Relaxed structures: V3Ga2

The outermost plane of Ga on both faces of a (100) film of V3Ga2 was replaced by Al, Zn or In. The film has 15 atoms in its cell. They relaxed, at the in-plane lattice that an earlier step gave it.

A (100) film of V3Ga2, about 10 Å thick, relaxed in PBEsol:
15
Lattice="6.5178 0 0 0 3.2384 0 0 0 21.7628" pbc="T T F"
Ga 0.692 0 6.378
V 4.994 1.619 6.729
V 3.355 0 7.655
V 1.361 1.619 8.413
Ga 5.834 0 8.474
V 4.489 1.619 9.789
Ga 2.401 0 10.003
V 0 0 10.881
Ga 4.117 0 11.76
V 2.028 1.619 11.974
Ga 0.683 0 13.289
V 5.156 1.619 13.35
V 3.162 0 14.108
V 1.524 1.619 15.034
Ga 5.826 0 15.384

A (100) film of V3Ga2, about 10 Å thick, with Al for the outermost Ga, spin-polarized, relaxed in PBEsol:
15
Lattice="6.5178 0 0 0 3.2384 0 0 0 22.0085" pbc="T T F"
Al 0.691 0 6.472
V 4.95 1.619 6.852
V 3.357 0 7.792
V 1.372 1.619 8.53
Ga 5.847 0 8.581
V 4.501 1.619 9.911
Ga 2.401 0 10.13
V 0 0 11.004
Ga 4.117 0 11.879
V 2.017 1.619 12.097
Ga 0.671 0 13.428
V 5.146 1.619 13.478
V 3.161 0 14.217
V 1.568 1.619 15.156
Al 5.826 0 15.536

A (100) film of V3Ga2, about 10 Å thick, with Zn for the outermost Ga, spin-polarized, relaxed in PBEsol:
15
Lattice="6.5178 0 0 0 3.2384 0 0 0 22.0085" pbc="T T F"
Zn 0.827 0 6.545
V 4.861 1.619 6.862
V 3.371 0 7.813
V 1.379 1.619 8.543
Ga 5.859 0 8.554
V 4.519 1.619 9.909
Ga 2.405 0 10.14
V 0 0 11.004
Ga 4.113 0 11.869
V 1.999 1.619 12.099
Ga 0.658 0 13.454
V 5.139 1.619 13.466
V 3.147 0 14.196
V 1.657 1.619 15.147
Zn 5.691 0 15.464

A (100) film of V3Ga2, about 10 Å thick, with In for the outermost Ga, relaxed in PBEsol:
15
Lattice="6.5178 0 0 0 3.2384 0 0 0 22.0085" pbc="T T F"
In 0.74 0 6.228
V 4.8 1.619 6.865
V 3.31 0 7.825
Ga 5.827 0 8.546
V 1.332 1.619 8.631
V 4.487 1.619 9.891
Ga 2.397 0 10.163
V 0 0 11.004
Ga 4.121 0 11.846
V 2.031 1.619 12.117
V 5.185 1.619 13.378
Ga 0.691 0 13.463
V 3.208 0 14.184
V 1.718 1.619 15.143
In 5.778 0 15.781
